Relaxed structures from a DFT study of N on O's site in LiNbO3 (R3c)

They can include metastable forms and reference structures, such as a clean host or a free molecule. Learned potentials proposed many of the starting structures, and made any amorphous part.

A periodic cell (Li16NNb16O47, charge +3, atomic moments summing to 1.5 μB), relaxed in r2SCAN:
80
Lattice="-5.1376 -8.8986 0 -10.2753 0 0 -5.1376 -2.9662 -9.2559" pbc="T T T"
Li -15.423 -11.848 -9.246
Nb -15.478 -6.034 -8.633
Nb -10.287 -5.9 -8.56
Nb -18.052 -10.371 -8.499
Nb -12.864 -10.336 -8.535
O -12.163 -8.816 -7.675
O -14.418 -7.285 -7.694
O -9.263 -7.273 -7.702
O -14.623 -4.451 -7.69
O -9.617 -4.362 -7.695
O -11.88 -2.828 -7.674
O -14.524 -10.55 -7.641
O -17.274 -8.838 -7.639
O -11.931 -6.127 -7.64
O -6.798 -6.118 -7.641
O -6.663 -2.771 -7.603
O -9.406 -10.516 -7.524
Li -7.728 -4.408 -7.08
Li -10.294 -8.79 -7.022
Li -15.379 -8.911 -6.92
Li -12.732 -4.502 -6.922
Nb -5.047 -3.273 -6.416
Nb -7.722 -7.546 -6.291
Nb -12.886 -7.402 -6.253
Nb -10.317 -2.945 -6.248
O -6.166 -4.477 -5.494
O -8.793 -8.828 -5.374
O -13.938 -8.74 -5.398
O -8.544 -5.97 -5.353
O -11.308 -4.319 -5.381
O -8.617 -3.187 -5.374
O -16.106 -10.329 -5.325
O -11.211 -7.795 -5.346
O -16.39 -7.585 -5.298
O -13.499 -5.879 -5.339
O -13.786 -3.136 -5.31
Li -13.243 -10.347 -4.73
Li -10.472 -5.978 -4.7
Li -15.381 -5.944 -4.582
Li -2.611 -1.498 -4.588
N -6.12 -2.132 -4.505
Nb -7.85 -4.693 -4.143
Nb -15.444 -8.853 -3.903
Nb -12.826 -4.398 -3.901
Nb -10.237 -8.789 -3.814
O -6.63 -2.763 -3.544
O -11.791 -5.791 -3.071
O -6.71 -5.738 -3.062
O -9.194 -1.34 -3.091
O -6.812 -9.056 -3.001
O -11.92 -9.005 -2.951
O -14.741 -7.34 -3.025
O -9.526 -7.293 -3.001
O -9.324 -4.56 -3.005
O -4.218 -4.631 -3.021
O -12.144 -2.882 -3.013
O -4.122 -1.311 -3.018
Li -10.223 -2.92 -2.383
Li -12.85 -7.299 -2.348
Li -7.653 -7.382 -2.225
Li -4.967 -2.963 -2.195
Nb -10.297 -5.932 -1.583
Nb -5.154 -5.891 -1.6
Nb -2.559 -1.443 -1.577
Nb -7.775 -1.346 -1.549
O -5.833 -4.345 -0.755
O -8.689 -2.83 -0.808
O -6.073 -1.673 -0.771
O -8.389 -8.821 -0.687
O -11.301 -7.255 -0.708
O -6.174 -7.254 -0.742
O -13.771 -6.123 -0.679
O -8.633 -6.086 -0.697
O -11.021 -4.36 -0.736
O -3.571 -2.819 -0.737
O -11.16 -1.62 -0.673
O -13.631 -8.812 -0.626
Li -5.252 -8.84 -0.07
Li -7.696 -4.417 -0.033
Li -2.66 -4.433 -0.049

A periodic cell (Li16NNb16O47, charge +1), relaxed in r2SCAN:
80
Lattice="-5.1376 -8.8986 0 -10.2753 0 0 -5.1376 -2.9662 -9.2559" pbc="T T T"
Li -5.212 -2.952 -9.157
Nb -10.302 -5.896 -8.578
Nb -18.043 -10.372 -8.503
Nb -12.867 -10.358 -8.546
Nb -15.411 -5.914 -8.544
O -14.538 -10.542 -7.668
O -12.146 -8.827 -7.686
O -14.405 -7.304 -7.692
O -9.276 -7.252 -7.688
O -11.945 -6.104 -7.654
O -9.612 -4.358 -7.724
O -11.889 -2.841 -7.673
O -9.417 -10.52 -7.55
O -17.298 -8.845 -7.629
O -6.802 -6.142 -7.646
O -14.735 -4.419 -7.624
O -6.705 -2.788 -7.625
Li -10.282 -8.757 -7.047
Li -7.695 -4.42 -7.035
Li -15.396 -8.903 -6.94
Li -12.874 -4.443 -6.89
Nb -7.725 -7.482 -6.269
Nb -12.878 -7.415 -6.261
Nb -10.315 -2.966 -6.254
Nb -5.189 -2.99 -6.157
O -6.128 -4.491 -5.458
O -13.906 -8.766 -5.393
O -8.792 -8.83 -5.395
O -11.197 -7.768 -5.373
O -11.253 -4.357 -5.372
O -8.617 -3.189 -5.42
O -16.105 -10.337 -5.335
O -16.372 -7.605 -5.312
O -13.491 -5.9 -5.33
O -8.458 -5.918 -5.325
O -13.689 -3.167 -5.346
Li -13.107 -10.384 -4.719
Li -10.386 -5.999 -4.624
Li -15.372 -5.941 -4.617
N -6.034 -2.062 -4.633
Li -2.582 -1.497 -4.591
Nb -7.752 -4.573 -4.08
Nb -15.427 -8.877 -3.91
Nb -10.279 -8.888 -3.868
Nb -12.828 -4.388 -3.927
O -6.711 -2.719 -3.57
O -11.783 -5.777 -3.069
O -9.228 -1.366 -3.08
O -6.795 -9.054 -3.009
O -11.954 -8.985 -2.954
O -9.594 -7.351 -3.021
O -14.726 -7.349 -3.036
O -6.7 -5.758 -3.041
O -9.283 -4.553 -2.995
O -4.205 -4.634 -3.025
O -12.121 -2.885 -3.016
O -4.073 -1.309 -2.99
Li -7.711 -7.392 -2.256
Li -12.832 -7.294 -2.332
Li -10.234 -2.953 -2.293
Li -5.038 -2.945 -2.314
Nb -10.304 -5.917 -1.588
Nb -5.15 -5.917 -1.601
Nb -2.548 -1.468 -1.58
Nb -7.748 -1.361 -1.601
O -5.838 -4.361 -0.757
O -8.664 -2.821 -0.782
O -6.05 -1.671 -0.788
O -13.599 -8.832 -0.652
O -8.374 -8.832 -0.696
O -11.305 -7.26 -0.699
O -6.133 -7.278 -0.726
O -13.759 -6.113 -0.684
O -8.608 -6.112 -0.73
O -10.969 -4.372 -0.728
O -3.555 -2.837 -0.733
O -11.14 -1.639 -0.687
Li -10.279 -8.874 -0.016
Li -7.727 -4.438 -0.034
Li -2.583 -4.419 -0.022

A periodic cell (Li16NNb16O47, charge +1), relaxed in r2SCAN:
80
Lattice="-5.1376 -8.8986 0 -10.2753 0 0 -5.1376 -2.9662 -9.2559" pbc="T T T"
Li -10.252 -11.792 -9.24
Li -7.693 -7.417 -9.196
Li -10.308 -2.96 -9.23
Nb -17.945 -10.364 -8.555
Nb -12.904 -10.426 -8.618
Nb -10.25 -5.902 -8.516
Nb -15.453 -5.816 -8.539
O -12.27 -8.788 -7.892
O -14.556 -10.545 -7.687
O -9.388 -10.531 -7.723
O -9.566 -4.365 -7.65
O -11.862 -2.842 -7.659
O -6.732 -2.835 -7.703
O -17.313 -8.821 -7.639
O -14.492 -7.307 -7.617
O -9.252 -7.28 -7.639
O -6.792 -6.079 -7.639
O -14.76 -4.327 -7.604
O -11.858 -6.163 -7.529
Li -10.333 -8.861 -7.436
Li -15.504 -8.934 -6.903
Li -12.836 -4.437 -6.904
Li -7.686 -4.429 -6.877
Nb -13.024 -7.498 -6.395
Nb -7.725 -7.425 -6.178
Nb -10.273 -2.939 -6.223
Nb -5.183 -2.791 -6.245
O -11.194 -8.547 -5.653
N -11.051 -9.981 -5.516
O -13.871 -8.825 -5.35
O -11.276 -4.305 -5.354
O -16.108 -10.303 -5.348
O -16.293 -7.568 -5.329
O -13.413 -5.971 -5.343
O -8.377 -5.834 -5.344
O -6.156 -4.195 -5.332
O -13.793 -3.117 -5.332
O -8.623 -3.104 -5.321
O -8.609 -8.75 -5.205
Li -5.136 -5.887 -4.63
Li -12.811 -1.494 -4.618
Li -10.161 -5.725 -4.486
Li -7.794 -1.479 -4.521
Nb -15.427 -8.88 -3.898
Nb -12.854 -4.421 -3.942
Nb -7.665 -4.408 -3.917
Nb -10.226 -8.944 -3.793
O -9.645 -7.27 -3.145
O -4.25 -4.636 -3.074
O -6.828 -9.081 -3.024
O -11.926 -9.043 -2.979
O -14.716 -7.348 -3.039
O -11.855 -5.784 -3.047
O -6.705 -5.781 -3.036
O -9.372 -4.584 -3.04
O -12.144 -2.905 -3.025
O -7.014 -2.86 -3.013
O -4.153 -1.466 -2.992
O -9.281 -1.339 -2.997
Li -7.73 -7.36 -2.353
Li -12.841 -7.398 -2.302
Li -10.26 -2.957 -2.336
Li -5.153 -3.022 -2.262
Nb -10.315 -5.872 -1.615
Nb -5.119 -5.935 -1.613
Nb -7.715 -1.478 -1.562
Nb -2.553 -1.505 -1.601
O -8.433 -8.848 -0.771
O -8.62 -6.151 -0.827
O -13.526 -8.824 -0.715
O -11.273 -7.271 -0.723
O -6.122 -7.286 -0.742
O -13.729 -6.089 -0.716
O -5.773 -4.38 -0.715
O -10.952 -4.345 -0.704
O -3.516 -2.842 -0.682
O -6.035 -1.669 -0.666
O -11.14 -1.624 -0.695
O -8.666 -2.845 -0.648
Li -7.679 -4.527 -0.162

A periodic cell (Li38NNb38O113, charge -1), relaxed in r2SCAN:
190
Lattice="7.7065 10.3818 4.6279 12.8441 -1.4831 -4.6279 -5.1376 11.8649 -4.6279" pbc="T T T"
Li 7.713 10.376 -9.236
O 8.416 8.93 -7.708
O 6.127 10.494 -7.692
O 8.606 11.688 -7.688
Li 5.161 8.895 -6.931
Li 10.266 8.907 -6.927
Li 7.709 13.342 -6.928
Nb 10.271 5.94 -6.239
Nb 2.569 10.385 -6.239
Nb 7.675 10.451 -6.207
Nb 10.277 14.839 -6.23
O 12.162 3.027 -5.361
O 9.281 4.571 -5.363
O 6.81 5.761 -5.363
O 11.953 5.755 -5.363
O 4.443 7.472 -5.36
O 9.588 7.467 -5.357
O 1.578 9.022 -5.365
O 6.68 9.017 -5.354
O 11.858 9.016 -5.363
O -0.891 10.206 -5.366
O 9.405 10.196 -5.351
O 1.882 11.931 -5.365
O 12.161 11.919 -5.365
O 4.143 13.481 -5.359
O 6.808 14.705 -5.352
O 11.964 14.664 -5.365
O 9.599 16.393 -5.371
O 11.854 17.925 -5.364
O 4.228 10.216 -5.345
N 7.04 11.962 -5.339
O 9.322 13.503 -5.324
Li 10.275 2.972 -4.617
Li 2.568 7.42 -4.618
Li 7.698 7.431 -4.628
Li 12.84 7.418 -4.619
Li 0 11.864 -4.621
Li 5.11 11.876 -4.605
Li 10.266 11.863 -4.618
Li 7.718 16.321 -4.606
Li 12.848 16.323 -4.617
Nb 10.279 0.003 -3.92
Nb 7.708 4.457 -3.924
Nb 12.848 4.455 -3.925
Nb -0.007 8.881 -3.938
Nb 5.158 8.907 -3.931
Nb 10.261 8.927 -3.936
Nb 7.661 13.28 -3.949
Nb 12.84 13.35 -3.927
Nb -2.567 13.351 -3.923
Nb 2.569 13.353 -3.924
Nb 10.271 17.809 -3.925
Nb 15.425 17.805 -3.917
O 10.957 1.551 -3.05
O 8.696 3.094 -3.05
O 11.167 4.28 -3.054
O 13.53 5.997 -3.051
O 11.269 7.553 -3.053
O -1.68 8.72 -3.051
O 3.461 8.715 -3.053
O 0.678 10.431 -3.055
O -1.574 11.987 -3.052
O 0.889 13.172 -3.053
O 3.253 14.892 -3.05
O 8.364 14.928 -3.059
O 0.99 16.434 -3.052
O 11.262 16.441 -3.052
O 16.41 16.422 -3.052
O 3.456 17.624 -3.053
O 8.601 17.64 -3.051
O 13.735 17.615 -3.051
O 8.599 -0.171 -3.05
O 5.828 1.547 -3.046
O 3.564 3.088 -3.047
O 13.839 3.093 -3.043
O 6.029 4.277 -3.049
O 3.259 5.991 -3.043
O 8.392 5.999 -3.049
O 0.994 7.532 -3.048
O 6.129 7.535 -3.041
O 8.594 8.729 -3.043
O 13.736 8.728 -3.049
O 5.813 10.438 -3.02
O 10.966 10.445 -3.032
O 16.098 10.443 -3.044
O 3.552 11.989 -3.039
O 8.708 11.997 -3.004
O 13.838 11.988 -3.049
O 6.007 13.187 -2.999
O 11.173 13.173 -3.04
O 16.302 13.175 -3.043
O -1.881 14.897 -3.049
O 13.529 14.887 -3.048
O 6.109 16.447 -3.038
O 10.969 19.349 -3.049
Li 7.712 1.491 -2.304
Li 0.004 5.935 -2.304
Li 5.141 5.936 -2.303
Li 10.279 5.947 -2.313
Li 15.413 5.941 -2.305
Li 2.567 10.377 -2.313
Li 7.705 10.392 -2.301
Li 12.847 10.389 -2.302
Li 0 14.833 -2.305
Li 5.13 14.84 -2.291
Li 10.252 14.834 -2.324
Li 15.411 14.835 -2.305
Li 7.704 19.28 -2.305
Nb 0.003 2.97 -1.607
Nb 5.139 2.972 -1.611
Nb 10.287 2.979 -1.603
Nb 2.575 7.429 -1.616
Nb 7.707 7.423 -1.611
Nb 12.833 7.424 -1.617
Nb 17.985 7.421 -1.608
Nb -0.001 11.859 -1.616
Nb 5.133 11.874 -1.597
Nb 10.276 11.872 -1.602
Nb 15.413 11.871 -1.608
Nb 2.566 16.318 -1.609
Nb 7.721 16.278 -1.639
Nb 12.839 16.324 -1.614
Nb 5.137 20.761 -1.609
O 1.889 0.06 -0.741
O 4.148 1.605 -0.737
O 1.682 2.796 -0.734
O 6.813 2.797 -0.733
O 4.453 4.513 -0.737
O 9.582 4.524 -0.743
O 1.579 6.06 -0.736
O 6.717 6.056 -0.736
O 11.852 6.058 -0.736
O 4.249 7.244 -0.734
O 9.383 7.25 -0.736
O 14.516 7.25 -0.739
O 1.882 8.962 -0.734
O 7.022 8.962 -0.729
O 12.16 8.966 -0.733
O 17.298 8.964 -0.737
O 4.136 10.502 -0.729
O 9.286 10.505 -0.72
O 14.422 10.505 -0.734
O 19.563 10.504 -0.732
O 1.677 11.69 -0.736
O 6.808 11.692 -0.718
O 11.96 11.693 -0.727
O 17.09 11.694 -0.734
O 4.439 13.405 -0.714
O 9.592 13.41 -0.723
O 14.727 13.411 -0.733
O 1.576 14.949 -0.736
O 6.708 14.951 -0.723
O 11.851 14.954 -0.736
O 4.243 16.136 -0.731
O 9.388 16.136 -0.729
O 7.039 17.849 -0.745
O 1.879 17.853 -0.746
O 4.148 19.39 -0.746
O 1.678 20.585 -0.738
Li 2.571 4.458 0.011
Li 7.706 4.455 0.008
Li 5.137 8.905 0.01
Li 10.278 8.904 0.011
Li 15.414 8.905 0.007
Li 2.562 13.351 0.015
Li 7.707 13.353 0.013
Li 12.846 13.355 0.009
Li 5.151 17.792 -0.001
Nb 5.14 5.938 0.703
Nb 10.274 5.936 0.702
Nb 2.569 10.386 0.704
Nb 7.707 10.385 0.709
Nb 12.844 10.389 0.705
Nb 5.137 14.835 0.709
Nb 10.28 14.838 0.702
O 3.464 5.768 1.573
O 5.825 7.48 1.578
O 10.96 7.483 1.573
O 3.562 9.022 1.58
O 8.696 9.018 1.583
O 13.835 9.021 1.578
O 6.029 10.21 1.582
O 11.168 10.208 1.58
O 8.394 11.925 1.585
O 6.13 13.47 1.587
O 8.601 14.655 1.582
O 5.828 16.371 1.584
Li 7.705 7.415 2.325
Li 5.138 11.87 2.328
Li 10.279 11.867 2.325

A periodic cell (Li38NNb38O113, charge +1), relaxed in r2SCAN:
190
Lattice="7.7065 10.3818 4.6279 12.8441 -1.4831 -4.6279 -5.1376 11.8649 -4.6279" pbc="T T T"
O 6.098 10.32 -7.767
O 8.635 11.628 -7.766
O 8.386 8.968 -7.68
O 6.108 12.828 -6.983
Li 8 13.312 -7.018
Li 5.11 8.835 -6.903
Li 10.284 8.905 -6.948
Nb 10.286 5.963 -6.251
Nb 7.699 10.359 -6.307
Nb 2.555 10.381 -6.231
Nb 10.32 14.848 -6.233
N 6.747 12.101 -5.869
O 12.161 3.026 -5.383
O 9.268 4.601 -5.38
O 4.467 7.459 -5.361
O 9.581 7.498 -5.38
O 1.569 9.008 -5.363
O 11.833 9.03 -5.369
O -0.881 10.204 -5.36
O 1.882 11.923 -5.355
O 9.281 13.479 -5.406
O 11.977 14.656 -5.351
O 9.606 16.376 -5.361
O 11.864 17.914 -5.356
O 6.82 5.735 -5.332
O 11.937 5.758 -5.343
O 6.7 9.028 -5.347
O 4.216 10.181 -5.348
O 9.324 10.258 -5.326
O 12.169 11.923 -5.35
O 4.101 13.498 -5.333
O 6.807 14.77 -5.307
Li 10.274 3.079 -4.759
Li 2.58 7.412 -4.627
Li 7.701 7.419 -4.625
Li 12.841 7.427 -4.619
Li 0.014 11.855 -4.619
Li 5.048 11.857 -4.616
Li 10.256 11.891 -4.636
Li 12.854 16.302 -4.595
Li 7.721 16.368 -4.612
Nb 10.26 -0.185 -3.966
Nb 7.672 13.389 -3.989
Nb 7.741 4.426 -3.913
Nb 12.878 4.434 -3.945
Nb 0.013 8.902 -3.923
Nb 5.161 8.894 -3.929
Nb 10.263 8.91 -3.933
Nb -2.514 13.342 -3.948
Nb 12.861 13.329 -3.903
Nb 2.563 13.352 -3.909
Nb 10.277 17.787 -3.914
Nb 15.407 17.782 -3.932
O 5.83 1.546 -3.056
O 8.783 3.033 -3.07
O 3.567 3.087 -3.058
O 13.89 3.088 -3.078
O 11.183 4.104 -3.078
O 3.254 5.981 -3.054
O 11.262 7.548 -3.054
O -1.677 8.724 -3.055
O 5.828 10.446 -3.063
O 10.956 10.444 -3.056
O -1.557 11.97 -3.051
O 8.653 11.992 -3.133
O 6.015 13.151 -3.084
O 11.161 13.172 -3.06
O 8.373 14.874 -3.057
O 16.408 16.438 -3.057
O 8.612 -0.176 -3.033
O 6.061 4.259 -3.044
O 8.417 5.96 -3.029
O 13.504 5.976 -3.042
O 0.993 7.535 -3.048
O 6.14 7.524 -3.046
O 3.47 8.707 -3.049
O 8.594 8.707 -3.045
O 13.745 8.715 -3.047
O 0.698 10.433 -3.038
O 16.12 10.432 -3.014
O 3.548 11.983 -3.043
O 13.855 11.99 -3.017
O 0.88 13.171 -3.041
O 16.326 13.153 -3.026
O -1.864 14.884 -3.047
O 3.247 14.895 -3.028
O 13.537 14.879 -3.032
O 0.994 16.436 -3.041
O 6.123 16.449 -3.032
O 11.274 16.433 -3.038
O 3.465 17.624 -3.033
O 8.597 17.61 -3.048
O 13.746 17.598 -3.041
O 10.945 19.337 -3.049
Li 7.722 1.474 -2.299
Li 0.009 5.933 -2.323
Li 5.147 5.927 -2.325
Li 10.306 5.922 -2.319
Li 15.399 5.939 -2.306
Li 2.583 10.375 -2.307
Li 7.706 10.392 -2.328
Li 12.85 10.387 -2.306
Li 0.01 14.826 -2.291
Li 5.142 14.827 -2.308
Li 10.269 14.826 -2.316
Li 15.428 14.823 -2.301
Li 7.721 19.28 -2.303
Nb 18.01 7.348 -1.655
Nb 0.026 2.969 -1.617
Nb 5.15 2.963 -1.625
Nb 10.265 2.998 -1.554
Nb 2.581 7.428 -1.622
Nb 7.712 7.418 -1.608
Nb 12.836 7.421 -1.611
Nb 0.007 11.869 -1.604
Nb 5.143 11.872 -1.616
Nb 10.264 11.871 -1.639
Nb 15.469 11.853 -1.572
Nb 2.578 16.308 -1.596
Nb 7.704 16.315 -1.605
Nb 12.86 16.293 -1.595
Nb 5.154 20.762 -1.614
O 1.91 0.066 -0.77
O 4.165 1.588 -0.756
O 9.265 10.511 -0.761
O 9.584 13.406 -0.753
O 1.686 20.579 -0.754
O 1.696 2.799 -0.745
O 6.804 2.797 -0.72
O 4.457 4.509 -0.741
O 9.572 4.51 -0.707
O 6.719 6.047 -0.733
O 1.571 6.053 -0.749
O 11.83 6.055 -0.744
O 4.248 7.234 -0.736
O 9.38 7.24 -0.719
O 14.511 7.222 -0.736
O 7.017 8.949 -0.729
O 17.296 8.934 -0.721
O 1.892 8.953 -0.728
O 12.164 8.963 -0.739
O 4.146 10.507 -0.738
O 14.436 10.501 -0.729
O 19.558 10.545 -0.666
O 1.679 11.69 -0.715
O 6.813 11.688 -0.738
O 11.928 11.686 -0.743
O 4.459 13.411 -0.738
O 14.755 13.391 -0.721
O 6.713 14.946 -0.736
O 11.856 14.937 -0.733
O 1.583 14.951 -0.718
O 4.245 16.141 -0.717
O 9.386 16.133 -0.743
O 7.024 17.849 -0.727
O 1.885 17.862 -0.73
O 4.149 19.411 -0.731
O 17.134 11.709 -0.629
Li 2.576 4.454 -0.003
Li 7.695 4.453 0.034
Li 5.132 8.902 -0.016
Li 10.275 8.918 -0.007
Li 15.376 8.87 0.006
Li 7.709 13.344 -0.008
Li 12.852 13.338 -0.005
Li 2.581 13.351 0.025
Li 5.143 17.802 0.003
Nb 5.144 5.907 0.68
Nb 10.28 5.957 0.726
Nb 2.577 10.389 0.708
Nb 7.711 10.376 0.696
Nb 12.845 10.387 0.697
Nb 5.154 14.828 0.709
Nb 10.278 14.828 0.695
O 3.475 5.764 1.58
O 5.832 7.47 1.572
O 10.986 7.484 1.584
O 3.566 9.016 1.58
O 8.711 9.018 1.568
O 13.837 9.024 1.575
O 6.036 10.206 1.587
O 11.173 10.204 1.567
O 8.389 11.916 1.585
O 6.136 13.459 1.584
O 8.598 14.648 1.57
O 5.827 16.373 1.585
Li 7.728 7.412 2.312
Li 5.169 11.859 2.302
Li 10.284 11.857 2.299
Li 7.761 10.385 4.594

A periodic cell (Li38NNb38O113, charge +3, atomic moments summing to 1.5 μB), relaxed in r2SCAN:
190
Lattice="7.7065 10.3818 4.6279 12.8441 -1.4831 -4.6279 -5.1376 11.8649 -4.6279" pbc="T T T"
O 6.15 10.32 -7.815
O 8.509 8.842 -7.704
O 8.61 11.62 -7.714
Li 8.084 13.344 -7.098
Li 10.413 8.846 -6.965
O 6.122 12.841 -7.032
Li 5.112 8.849 -6.906
Nb 7.831 10.112 -6.5
Nb 10.278 5.946 -6.233
Nb 2.572 10.388 -6.238
Nb 10.297 14.858 -6.227
N 6.523 12.144 -6.052
O 9.278 4.579 -5.359
O 4.489 7.483 -5.365
O 9.583 7.485 -5.375
O 1.581 9.029 -5.354
O 11.834 9.033 -5.364
O 6.713 9.079 -5.386
O 4.239 10.207 -5.358
O 9.323 10.248 -5.355
O 1.894 11.942 -5.357
O 9.183 13.454 -5.427
O 11.853 17.883 -5.367
O 12.144 3.004 -5.345
O 6.83 5.736 -5.323
O 11.932 5.747 -5.324
O -0.882 10.219 -5.333
O 12.164 11.929 -5.337
O 4.127 13.509 -5.337
O 11.941 14.635 -5.344
O 6.786 14.73 -5.27
O 9.581 16.353 -5.331
Li 10.254 3.038 -4.721
Li 2.597 7.422 -4.614
Li 7.707 7.405 -4.588
Li 12.844 7.427 -4.618
Li 0.017 11.856 -4.608
Li 10.237 11.883 -4.646
Li 12.802 16.261 -4.59
Li 7.694 16.407 -4.614
Li 4.961 11.862 -4.495
Nb 15.366 17.621 -4.034
Nb 7.744 4.433 -3.901
Nb 12.859 4.448 -3.938
Nb 0.031 8.92 -3.898
Nb 5.144 8.905 -3.922
Nb 10.268 8.914 -3.925
Nb -2.508 13.322 -3.941
Nb 2.538 13.342 -3.928
Nb 12.855 13.323 -3.886
Nb 7.771 13.498 -3.888
Nb 10.281 17.791 -3.9
O 13.894 3.104 -3.082
O 6.154 7.549 -3.063
O 10.949 10.449 -3.051
O 5.828 10.47 -3.079
O 3.555 12.005 -3.051
O 8.682 12.014 -3.109
O 6.061 13.142 -3.12
O 0.993 16.421 -3.057
O 16.408 16.396 -3.063
O 10.959 19.344 -3.051
O 8.66 -0.175 -3.026
O 5.839 1.55 -3.041
O 8.79 3.048 -3.045
O 3.567 3.087 -3.04
O 11.186 4.106 -3.034
O 6.059 4.259 -3.032
O 3.261 5.988 -3.034
O 8.418 5.965 -3.019
O 13.492 5.975 -3.031
O 1.004 7.542 -3.037
O 11.262 7.552 -3.049
O -1.655 8.702 -3.034
O 3.477 8.72 -3.036
O 8.595 8.711 -3.048
O 13.747 8.707 -3.032
O 16.118 10.423 -3.018
O 0.708 10.456 -3.022
O -1.556 11.966 -3.039
O 13.855 11.988 -3.006
O 16.335 13.141 -3.02
O 0.88 13.185 -3.028
O 11.165 13.185 -3.038
O -1.904 14.863 -3.025
O 3.264 14.9 -3.036
O 8.471 14.92 -2.973
O 13.537 14.888 -3.035
O 11.286 16.442 -3.03
O 6.152 16.457 -3.034
O 3.476 17.627 -3.02
O 8.603 17.621 -3.026
O 13.766 17.612 -3.039
Li 7.712 10.402 -2.355
Li 7.762 1.473 -2.322
Li 0.011 5.938 -2.315
Li 5.156 5.946 -2.345
Li 15.378 5.942 -2.303
Li 10.293 5.965 -2.31
Li 2.592 10.39 -2.288
Li 12.85 10.384 -2.301
Li -0.015 14.827 -2.272
Li 5.18 14.823 -2.32
Li 15.423 14.791 -2.275
Li 7.739 19.309 -2.293
Li 10.335 14.849 -2.242
Nb 5.161 2.942 -1.639
Nb 0.01 2.971 -1.61
Nb 2.574 7.42 -1.605
Nb 7.714 7.426 -1.597
Nb 12.824 7.421 -1.607
Nb 15.46 11.844 -1.573
Nb 0.019 11.877 -1.579
Nb 5.163 11.874 -1.61
Nb 10.268 11.879 -1.62
Nb 2.613 16.231 -1.639
Nb 12.87 16.298 -1.584
Nb 7.708 16.37 -1.554
Nb 5.157 20.762 -1.591
Nb 10.231 3.076 -1.509
O 17.187 8.846 -0.782
O 9.269 10.516 -0.75
O 4.481 13.428 -0.757
O 1.85 17.829 -0.757
O 4.151 19.385 -0.751
O 1.681 20.566 -0.755
O 1.891 0.058 -0.743
O 4.153 1.595 -0.732
O 1.663 2.777 -0.715
O 6.807 2.809 -0.717
O 4.437 4.494 -0.733
O 9.528 4.553 -0.68
O 1.559 6.052 -0.735
O 6.705 6.053 -0.742
O 11.802 6.056 -0.748
O 4.243 7.228 -0.724
O 14.498 7.192 -0.733
O 9.376 7.255 -0.697
O 1.894 8.959 -0.725
O 7.012 8.958 -0.729
O 12.165 8.965 -0.724
O 4.153 10.526 -0.737
O 14.431 10.498 -0.725
O 19.525 10.524 -0.68
O 1.685 11.694 -0.698
O 6.823 11.699 -0.728
O 11.939 11.687 -0.73
O 9.594 13.416 -0.728
O 14.769 13.385 -0.708
O 1.584 14.948 -0.714
O 6.724 14.968 -0.733
O 11.856 14.956 -0.717
O 4.247 16.149 -0.71
O 9.385 16.163 -0.694
O 7.015 17.893 -0.706
O 17.128 11.674 -0.624
Li 5.128 8.903 -0.061
Li 2.533 4.439 0
Li 7.674 4.481 0.036
Li 15.274 8.828 -0.015
Li 10.275 8.929 0.001
Li 2.599 13.347 0.034
Li 12.857 13.348 -0.009
Li 7.712 13.354 0.008
Li 5.17 17.809 0.03
Nb 17.879 10.041 0.477
Nb 5.112 5.838 0.641
Nb 2.577 10.373 0.717
Nb 7.719 10.371 0.7
Nb 12.835 10.394 0.703
Nb 5.159 14.83 0.715
Nb 10.277 14.833 0.721
Nb 10.296 5.982 0.755
O 3.471 5.746 1.614
O 5.853 7.43 1.554
O 11.009 7.502 1.601
O 3.574 8.987 1.554
O 8.724 9.02 1.572
O 13.861 9.039 1.571
O 6.04 10.183 1.594
O 11.179 10.209 1.592
O 8.377 11.908 1.606
O 6.142 13.455 1.574
O 8.598 14.645 1.605
O 5.834 16.365 1.599
Li 5.18 11.852 2.143
Li 7.769 7.403 2.258
Li 10.271 11.858 2.302
Nb 5.197 8.708 2.893
Li 7.726 10.392 4.467
